Sr2Mn2ZnPb3 (I4mm)

Sr2Mn2ZnPb3 was modelled from Sr2Mn2ZnBi3 (I4mm; itself made from SrMnBi2 by substitution) by replacing Bi by Pb.

Structure relaxed by PBEsol in a DFT program. Also run on that structure: r2SCAN. Relaxed separately: the machine-learned potential SevenNet-0.

Computing times, on virtual CPUs of a shared Intel Xeon (Granite Rapids) server
Method | k-points | One run
PBEsol | 9×9×9 | 2.6 min on 4 CPUs
r2SCAN | 9×9×9 | 8.5 min on 2 CPUs
SevenNet-0 | n/a | under 1 s on 1 CPU
One run is the wall time to compute the 8-atom cell from scratch, at fixed geometry with those k-points, plus any analysis of its bands, orbitals and charges, which differs between methods.

A machine-learned potential finds that this structure, once disturbed, distorts and gains at least 11 meV per atom. The density of states is a broadened average over interpolated bands, and can be 20% or more from the value at the Fermi level itself. The formation energy's elemental references include antiferromagnetic fcc Mn. Bulk Sr2Mn2ZnPb3 was computed with parallel spins. At its relaxed geometry under PBEsol, the lower of two antiparallel starts ends within 15 meV per magnetic atom, so the true order is left open.

The crystal is tetragonal (I4mm). Its primitive cell in POSCAR format:
Sr2Mn2ZnPb3
1.0
-2.2013 2.2013 11.3198
2.2013 -2.2013 11.3198
2.2013 2.2013 -11.3198
Mn Zn Sr Pb
2 1 2 3
Direct
0.7439 0.2439 0.5
0.2439 0.7439 0.5
0.6922 0.6922 0
0.1293 0.1293 0
0.8724 0.8724 0
0.5006 0.0006 0.5
0.0006 0.5006 0.5
0.3171 0.3171 0

Property | PBEsol | SevenNet-0 | r2SCAN
Formation energy (eV/atom) | 0.080 | −0.036 | n/a
Spin moment per atom (μB) | 0.82 | n/a | 0.86
Volume per atom (Å³) | 27.43 | 29.44 | n/a
Bulk modulus (GPa) | n/a | 26 | n/a
Density of states at E_F (states/eV per atom) | 0.81 | n/a | 0.61

It has no band gap in PBEsol.

At 0 K, SevenNet-0 finds no imaginary vibration at the zone centre. In PBEsol it is unstable against its elements.